Crystal record: AuCuCo2As2 (P-4m2)

AuCuCo2As2 was modelled from AuCuMn2As2 (P-4m2; itself made from CuMnAs by substitution) by replacing Mn by Co.

The geometry is from PBE (VASP, 500 eV cutoff) under symmetry constraints. Values from the machine-learned potential PET-OMat-S follow a separate relaxation.

Computing times, on virtual CPUs of a shared server
Method | k-points | One run
PBE (VASP) | 10×10×5 | 92 s on 1 CPU
PET-OMat-S | n/a | under 1 s on 1 CPU
One run is the wall time to compute the 6-atom cell from scratch, at fixed geometry with those k-points, plus any analysis of its bands, orbitals and charges, which differs between methods.

A machine-learned potential finds that this structure, once disturbed, distorts and gains at least 119 meV per atom. The density of states is a broadened average over interpolated bands, and can be 20% or more from the value at the Fermi level itself. The properties listed below are for a state with no moment on Co.

{"space_group": "P-4m2 (No. 115)", "abc_angstrom": [3.471, 3.471, 7.269], "angles": [90, 90, 90], "sites": [["Co", "2g", 0, 0.5, 0.2065], ["Cu", "1c", 0.5, 0.5, 0.5], ["As", "2g", 0.5, 0, 0.1222], ["Au", "1d", 0, 0, 0.5]]}

At 0 K, PET-OMat-S finds it unstable, with imaginary vibration at the zone centre (down to 60i cm⁻¹). In PBE it is unstable against its elements.

Formation energy (eV/atom): PBE gives 0.148, PET-OMat-S gives 0.153
Volume per atom (Å³): PBE gives 14.59, PET-OMat-S gives 14.55
Density of states at E_F (states/eV per atom): PBE gives 0.82

It has no band gap in PBE, and the states at the Fermi level are mainly Co d.